Relaxed structures: NbCo4Pt

One point defect at a time was put into NbCo4Pt: Pt-on-Co antisite; Pt vacancy. The perfect cell has 24 atoms. Its lattice was held, and the atoms relaxed.

NbCo4Pt (F-43m), spin-polarized, relaxed in r2SCAN:
{"group": "F-43m", "cell": {"a": 6.708}, "sites": [["Co", "16e", 0.1255, 0.1255, 0.3745], ["Nb", "4a", 0, 0, 0], ["Pt", "4d", 0.25, 0.25, 0.75]]}

A neutral Pt-on-Co antisite in NbCo4Pt (F-43m), 24-atom cell, spin-polarized, relaxed in r2SCAN:
{"group": "R3m", "cell": {"a": 9.487, "c": 11.619}, "sites": [["Co", "9b", 0.0014, 0.5007, 0.626], ["Co", "9b", 0.0847, 0.1694, 0.7979], ["Co", "9b", 0.1692, 0.0846, 0.4506], ["Co", "18c", 0.0004, 0.25, 0.1257], ["Nb", "3a", 0, 0, 0.0023], ["Nb", "9b", 0.1668, 0.3336, 0.3324], ["Pt", "3a", 0, 0, 0.249], ["Pt", "3a", 0, 0, 0.6233], ["Pt", "9b", 0.1703, 0.3406, 0.5834]]}

A neutral Pt-on-Co antisite in NbCo4Pt (F-43m), 24-atom cell, spin-polarized, relaxed in PBEsol:
{"group": "R3m", "cell": {"a": 9.352, "c": 11.454}, "sites": [["Co", "9b", 0.0022, 0.5011, 0.6251], ["Co", "9b", 0.0845, 0.1689, 0.7974], ["Co", "9b", 0.1665, 0.0833, 0.4493], ["Co", "18c", 0.0833, 0.416, 0.7937], ["Nb", "3a", 0, 0, 0.0017], ["Nb", "9b", 0.0023, 0.5011, 0.9998], ["Pt", "3a", 0, 0, 0.2485], ["Pt", "3a", 0, 0, 0.6229], ["Pt", "9b", 0.1705, 0.341, 0.5834]]}

A neutral Pt vacancy in NbCo4Pt (F-43m), 24-atom cell, spin-polarized, relaxed in r2SCAN:
{"group": "P-43m", "cell": {"a": 6.708}, "sites": [["Co", "4e", 0.1242, 0.1242, 0.1242], ["Co", "12i", 0.126, 0.3755, 0.3755], ["Nb", "4e", 0.2468, 0.2468, 0.7532], ["Pt", "3d", 0, 0, 0.5]]}

A neutral Pt vacancy in NbCo4Pt (F-43m), 24-atom cell, spin-polarized, relaxed in PBEsol:
{"group": "P-43m", "cell": {"a": 6.613}, "sites": [["Co", "4e", 0.1252, 0.1252, 0.1252], ["Co", "12i", 0.127, 0.3754, 0.3754], ["Nb", "4e", 0.2498, 0.2498, 0.7502], ["Pt", "3d", 0, 0, 0.5]]}
